Relaxed structures: Zr2InAl

Films of Zr2InAl with (100) faces were cut to different thicknesses. Each has the bulk's composition, and bare surfaces. The in-plane lattice was held at the bulk's, and all atoms relaxed.

Zr2InAl (I-4m2), relaxed in PBEsol:
{"group": "I-4m2", "cell": {"a": 4.139, "c": 9.572}, "sites": [["Al", "2c", 0, 0.5, 0.25], ["In", "2b", 0, 0, 0.5], ["Zr", "2a", 0, 0, 0], ["Zr", "2d", 0, 0.5, 0.75]]}

Zr2InAl (I-4m2), relaxed in r2SCAN+D3(BJ)-ATM:
{"group": "I-4m2", "cell": {"a": 4.154, "c": 9.669}, "sites": [["Al", "2c", 0, 0.5, 0.25], ["In", "2b", 0, 0, 0.5], ["Zr", "2a", 0, 0, 0], ["Zr", "2d", 0, 0.5, 0.75]]}

The (100) surface of Zr2InAl (I-4m2), 4.1 Å film, relaxed in r2SCAN:
8
Lattice="9.7161 0 0 0 4.1681 0 0 0 15.0704" pbc="T T F"
In 9.669 2.084 6.331
Al 7.257 0 6.62
Zr 2.43 0 6.651
Zr 4.934 2.084 6.719
Zr 0.076 0 8.352
Zr 7.288 2.084 8.42
Al 2.399 2.084 8.45
In 4.811 0 8.74

The (100) surface of Zr2InAl (I-4m2), 4.1 Å film, relaxed in PBEsol:
8
Lattice="9.5716 0 0 0 4.1388 0 0 0 15.0704" pbc="T T F"
In 9.543 2.069 6.306
Al 7.138 0 6.576
Zr 2.4 0 6.689
Zr 4.848 2.069 6.743
Zr 0.063 0 8.327
Zr 7.185 2.069 8.382
Al 2.352 2.069 8.495
In 4.757 0 8.765

The (100) surface of Zr2InAl (I-4m2), 4.1 Å film, relaxed in r2SCAN+D3(BJ)-ATM:
8
Lattice="9.6693 0 0 0 4.1541 0 0 0 15.0704" pbc="T T F"
In 9.614 2.077 6.332
Zr 2.413 0 6.64
Al 7.231 0 6.62
Zr 4.916 2.077 6.706
Zr 0.081 0 8.365
Zr 7.248 2.077 8.431
Al 2.396 2.077 8.451
In 4.779 0 8.738

The (100) surface of Zr2InAl (I-4m2), 6.2 Å film, relaxed in r2SCAN:
12
Lattice="9.7161 0 0 0 4.1681 0 0 0 17.1409" pbc="T T F"
In 0.066 2.084 6.411
Zr 4.924 2.084 6.475
Zr 2.41 0 6.604
Al 7.084 0 6.604
Zr 0.108 0 8.57
In 4.824 0 8.57
Al 2.553 2.084 8.57
Zr 7.27 2.084 8.57
Zr 2.41 0 10.536
Al 7.084 0 10.537
In 0.066 2.084 10.73
Zr 4.924 2.084 10.666

The (100) surface of Zr2InAl (I-4m2), 6.2 Å film, relaxed in PBEsol:
12
Lattice="9.5716 0 0 0 4.1388 0 0 0 17.1409" pbc="T T F"
In 0.03 2.069 6.411
Zr 4.844 2.069 6.5
Zr 2.371 0 6.621
Al 7.035 0 6.596
Zr 0.112 0 8.57
In 4.755 0 8.57
Al 2.499 2.069 8.57
Zr 7.146 2.069 8.57
Zr 2.371 0 10.52
Al 7.035 0 10.545
Zr 4.844 2.069 10.641
In 0.03 2.069 10.73

The (100) surface of Zr2InAl (I-4m2), 6.2 Å film, relaxed in r2SCAN+D3(BJ)-ATM:
12
Lattice="9.6693 0 0 0 4.1541 0 0 0 17.1409" pbc="T T F"
In 0.042 2.077 6.405
Zr 4.903 2.077 6.472
Zr 2.396 0 6.602
Al 7.073 0 6.598
Zr 0.107 0 8.57
In 4.804 0 8.57
Al 2.54 2.077 8.57
Zr 7.235 2.077 8.57
Zr 2.396 0 10.539
Al 7.073 0 10.542
In 0.042 2.077 10.736
Zr 4.903 2.077 10.669

The (100) surface of Zr2InAl (I-4m2), 8.3 Å film, relaxed in r2SCAN:
16
Lattice="9.7161 0 0 0 4.1681 0 0 0 19.2113" pbc="T T F"
In 0.174 2.084 6.282
Al 6.94 0 6.618
Zr 4.848 2.084 6.552
Zr 2.455 0 6.704
Zr 0.053 0 8.388
Zr 7.312 2.084 8.544
Al 2.477 2.084 8.622
In 4.889 0 8.682
In 0.031 2.084 10.529
Al 7.335 0 10.589
Zr 2.454 0 10.668
Zr 4.911 2.084 10.823
Zr 7.313 2.084 12.507
Al 2.082 2.084 12.593
Zr 9.706 0 12.66
In 5.032 0 12.929

The (100) surface of Zr2InAl (I-4m2), 8.3 Å film, relaxed in PBEsol:
16
Lattice="9.5716 0 0 0 4.1388 0 0 0 19.2113" pbc="T T F"
In 0.096 2.069 6.301
Al 6.907 0 6.613
Zr 4.768 2.069 6.582
Zr 2.412 0 6.741
Zr 0.061 0 8.394
Zr 7.201 2.069 8.543
Al 2.449 2.069 8.642
In 4.82 0 8.692
In 0.035 2.069 10.519
Al 7.235 0 10.569
Zr 2.416 0 10.668
Zr 4.847 2.069 10.817
Zr 7.198 2.069 12.47
Zr 9.554 0 12.629
Al 2.121 2.069 12.598
In 4.882 0 12.91

The (100) surface of Zr2InAl (I-4m2), 8.3 Å film, relaxed in r2SCAN+D3(BJ)-ATM:
16
Lattice="9.6693 0 0 0 4.1541 0 0 0 19.2113" pbc="T T F"
In 0.13 2.077 6.288
Zr 4.831 2.077 6.542
Al 6.935 0 6.62
Zr 2.435 0 6.702
Zr 0.056 0 8.397
Al 2.474 2.077 8.62
Zr 7.279 2.077 8.552
In 4.867 0 8.675
In 0.032 2.077 10.537
Al 7.309 0 10.591
Zr 2.444 0 10.659
Zr 4.891 2.077 10.814
Zr 7.27 2.077 12.509
Al 2.101 2.077 12.591
Zr 9.665 0 12.669
In 4.965 0 12.923

The (100) surface of Zr2InAl (I-4m2), 10.4 Å film, relaxed in r2SCAN:
20
Lattice="9.7161 0 0 0 4.1681 0 0 0 21.2817" pbc="T T F"
In 0.087 2.084 6.342
Zr 4.887 2.084 6.485
Zr 2.409 0 6.648
Al 7.039 0 6.624
Zr 0.042 0 8.474
In 4.854 0 8.572
Al 2.476 2.084 8.581
Zr 7.305 2.084 8.589
Zr 2.45 0 10.641
Al 7.267 0 10.641
In 0.079 2.084 10.641
Zr 4.878 2.084 10.641
In 4.854 0 12.71
Al 2.476 2.084 12.701
Zr 7.305 2.084 12.693
Zr 0.042 0 12.808
Zr 2.409 0 14.634
Al 7.039 0 14.658
Zr 4.887 2.084 14.797
In 0.087 2.084 14.94

The (100) surface of Zr2InAl (I-4m2), 10.4 Å film, relaxed in PBEsol:
20
Lattice="9.5716 0 0 0 4.1388 0 0 0 21.2817" pbc="T T F"
In 0.017 2.069 6.357
Zr 4.795 2.069 6.525
Al 6.98 0 6.618
Zr 2.368 0 6.696
Zr 0.052 0 8.474
In 4.794 0 8.591
Al 2.443 2.069 8.609
Zr 7.194 2.069 8.598
Zr 2.419 0 10.641
Al 7.191 0 10.641
In 0.072 2.069 10.641
Zr 4.82 2.069 10.641
In 4.794 0 12.69
Al 2.443 2.069 12.673
Zr 7.194 2.069 12.683
Zr 0.052 0 12.807
Zr 2.368 0 14.586
Al 6.98 0 14.663
Zr 4.795 2.069 14.757
In 0.017 2.069 14.924

The (100) surface of Zr2InAl (I-4m2), 10.4 Å film, relaxed in r2SCAN+D3(BJ)-ATM:
20
Lattice="9.6693 0 0 0 4.1541 0 0 0 21.2817" pbc="T T F"
In 0.047 2.077 6.344
Zr 4.865 2.077 6.483
Al 7.028 0 6.627
Zr 2.391 0 6.652
Zr 0.045 0 8.478
In 4.833 0 8.572
Al 2.469 2.077 8.585
Zr 7.271 2.077 8.6
Zr 2.443 0 10.641
Al 7.242 0 10.641
In 0.081 2.077 10.641
Zr 4.858 2.077 10.641
In 4.833 0 12.71
Al 2.469 2.077 12.697
Zr 7.271 2.077 12.682
Zr 0.045 0 12.804
Zr 2.391 0 14.629
Al 7.028 0 14.655
Zr 4.865 2.077 14.799
In 0.047 2.077 14.937
